Relaxed structures: HfZrSe2Te2

Superlattices of HfZrSe2Te2 and HfZrS2Te2 were built with (100) interfaces. Each has n planes of Se and then n of S, and n was varied. Indices refer to the conventional cell of the ordered crystal (Pm). On the hexagonal axes of the simpler crystal in which Zr and Hf aren't told apart, (100) is of the type {0001}. Each stands free: its atoms and lattice relaxed, so the two kinds of layer share one in-plane lattice. The two pure crystals are given unstrained, in the same structure.

HfZrSeSTe2 (Pm), 2 + 2 superlattice, relaxed in PBE+D3(BJ) (VASP):
{"group": "Pm", "cell": {"a": 6.527, "b": 3.771, "c": 25.203, "beta": 90.03}, "sites": [["Hf", "1b", 0.5005, 0.5, 0.0024], ["Hf", "1b", 0.5005, 0.5, 0.2557], ["Hf", "1b", 0.5007, 0.5, 0.5101], ["Hf", "1b", 0.5008, 0.5, 0.7568], ["S", "1a", 0.3382, 0, 0.5621], ["S", "1a", 0.3383, 0, 0.8086], ["S", "1b", 0.8282, 0.5, 0.5628], ["S", "1b", 0.8283, 0.5, 0.8094], ["Se", "1a", 0.3367, 0, 0.3163], ["Se", "1a", 0.3368, 0, 0.0629], ["Se", "1b", 0.8296, 0.5, 0.0635], ["Se", "1b", 0.8297, 0.5, 0.3168], ["Te", "1a", 0.6653, 0, 0.1806], ["Te", "1a", 0.6653, 0, 0.9273], ["Te", "1a", 0.6658, 0, 0.4343], ["Te", "1a", 0.6659, 0, 0.6809], ["Te", "1b", 0.167, 0.5, 0.4344], ["Te", "1b", 0.167, 0.5, 0.681], ["Te", "1b", 0.1679, 0.5, 0.9271], ["Te", "1b", 0.1679, 0.5, 0.1804], ["Zr", "1a", 0.9999, 0, 0.5106], ["Zr", "1a", 0.9999, 0, 0.7574], ["Zr", "1a", 0.9999, 0, 0.0027], ["Zr", "1a", 0, 0, 0.2559]]}
